Relaxed structures: K4NaCl5

In K4NaCl5, one Cl atom in 15 (site 2 of 3) was replaced by Se, Te or I. All runs used one cell of 30 atoms, in which the atoms and the lattice relaxed.

Se substituting for Cl (site 2 of 3) in K4NaCl5 (R-3m), 1 in 15, spin-polarized, relaxed in PBE (VASP):
{"group": "C2/m", "cell": {"a": 7.636, "b": 13.23, "c": 18.52, "beta": 97.91}, "sites": [["Cl", "4h", 0, 0.3335, 0.5], ["Cl", "4i", 0.0966, 0.5, 0.2881], ["Cl", "4i", 0.1942, 0, 0.083], ["Cl", "8j", 0.0958, 0.1664, 0.288], ["Cl", "8j", 0.1944, 0.3334, 0.0829], ["K", "4i", 0.1047, 0, 0.8138], ["K", "4i", 0.1939, 0.5, 0.6093], ["K", "8j", 0.1049, 0.3334, 0.8147], ["K", "8j", 0.2075, 0.1714, 0.6091], ["Na", "2b", 0, 0.5, 0], ["Na", "4g", 0, 0.1665, 0], ["Se", "2c", 0, 0, 0.5]]}

Te substituting for Cl (site 2 of 3) in K4NaCl5 (R-3m), 1 in 15, spin-polarized, relaxed in PBE (VASP):
{"group": "C2/m", "cell": {"a": 7.745, "b": 13.184, "c": 18.612, "beta": 97.56}, "sites": [["Cl", "4h", 0, 0.3242, 0.5], ["Cl", "4i", 0.0928, 0.5, 0.2844], ["Cl", "4i", 0.1907, 0, 0.0821], ["Cl", "8j", 0.0908, 0.1651, 0.2854], ["Cl", "8j", 0.1906, 0.3334, 0.0822], ["K", "4i", 0.1079, 0, 0.8156], ["K", "4i", 0.1831, 0.5, 0.6103], ["K", "8j", 0.1095, 0.3331, 0.8167], ["K", "8j", 0.2202, 0.1744, 0.6139], ["Na", "2b", 0, 0.5, 0], ["Na", "4g", 0, 0.1665, 0], ["Te", "2c", 0, 0, 0.5]]}

I substituting for Cl (site 2 of 3) in K4NaCl5 (R-3m), 1 in 15, relaxed in PBE (VASP):
{"group": "C2/m", "cell": {"a": 7.704, "b": 13.343, "c": 18.449, "beta": 98.0}, "sites": [["Cl", "4h", 0, 0.3333, 0.5], ["Cl", "4i", 0.099, 0.5, 0.287], ["Cl", "4i", 0.1945, 0, 0.0826], ["Cl", "8j", 0.094, 0.165, 0.2869], ["Cl", "8j", 0.1941, 0.3332, 0.0827], ["I", "2c", 0, 0, 0.5], ["K", "4i", 0.1049, 0, 0.8147], ["K", "4i", 0.1839, 0.5, 0.6102], ["K", "8j", 0.1051, 0.3333, 0.8154], ["K", "8j", 0.2131, 0.1764, 0.6102], ["Na", "2b", 0, 0.5, 0], ["Na", "4g", 0, 0.1666, 0]]}
